DyY2MnC7 (Cmcm)

The starting structure is that of Y3FeB7 (Cmcm), with the Y on one of its sites replaced by Dy, Fe replaced by Mn, and B replaced by C.

VASP relaxed the atoms and the lattice in PBE, with PBE PAW potentials (C, Mn_pv, Y_sv, Dy_3), a 520 eV cutoff, Gaussian smearing of 0.1 eV and 8×8×2 k-points along the computed cell's own vectors. The spins are collinear and spin–orbit coupling is left out, so no moment has an orbital part. An atom's moment is the part within a sphere round it, so the atoms' moments needn't add up to the cell's.

Computing times, on virtual CPUs of a shared server
Method | k-points | Work | Runs | Total CPU time
PBE (VASP) | 8×8×2 | 1 cell of 22 atoms, relaxed | 5 | 3.1 h
A total includes any relaxation, mostly from another method's geometry, and further runs for band edges, spin states, other properties or references, whose cells and meshes can differ.

The atoms moved far, or the cell changed much in shape, as it relaxed. So its bonds may not be those of the starting structure. The 4f electrons of Dy are frozen in the core, as in Dy³⁺, so no computed moment includes theirs. By Hund's rules the free ion has 10 μB, from spin and orbit together, and a crystal's field can lower that. The PBE formation energy is against the pure elements, each relaxed by the same method, and has no fitted corrections. In a test on known compounds, such values lay typically 0.05 eV per atom from measured enthalpies, and over 0.18 in one case of ten.

The crystal is orthorhombic (Cmcm). Its 22-atom cell in fractional coordinates:
a, b, c = 3.463, 6.737, 11.682 Å; α, β, γ = 90°, 90°, 75.11°
C 0.5925 0.815 0.25
C 0.4075 0.185 0.75
C 0.474 0.0521 0.6421
C 0.526 0.9479 0.3579
C 0.526 0.9479 0.1421
C 0.474 0.0521 0.8579
C 0.5839 0.8322 0.6593
C 0.4161 0.1678 0.3407
C 0.6795 0.641 0.6
C 0.3205 0.359 0.4
C 0.3205 0.359 0.1
C 0.6795 0.641 0.9
C 0.5839 0.8322 0.8407
C 0.4161 0.1678 0.1593
Mn 0.9962 0.0076 0.25
Mn 0.0038 0.9924 0.75
Y 0.8575 0.2849 0.9484
Y 0.1425 0.7151 0.0516
Y 0.1425 0.7151 0.4484
Y 0.8575 0.2849 0.5516
Dy 0.7917 0.4166 0.25
Dy 0.2083 0.5834 0.75

Spin moments in μB, without the 4f electrons of Dy, in the same order of atoms:
PBE: 0.00 0.00 0.00 0.00 0.00 0.00 0.00 0.00 0.00 0.00 0.00 0.00 0.00 0.00 0.00 0.00 0.00 0.00 0.00 0.00 0.00 0.00

Property | Method and value
Net spin moment of the 22-atom cell, without the 4f electrons of Dy | PBE gives 0.00 μB
Formation energy | PBE gives 0.025 eV/atom
Volume | PBE gives 11.97 Å³ per atom

In PBE the state given has no atom with a moment of 0.1 μB or more, and no gap or one of under 0.1 eV. Its spins started with sizes of 4 μB on Mn. The crystal was first relaxed from a start with parallel spins, and one other pattern of signs was then tried at that geometry. That ended with much the same moments as the first. An order that wasn't tried may lie lower. The relaxation kept the symmetry of the atoms and their starting spins. Any distortions of under 0.02 Å were then averaged out.

As the formation energy is positive, the crystal is unstable against its elements in this method.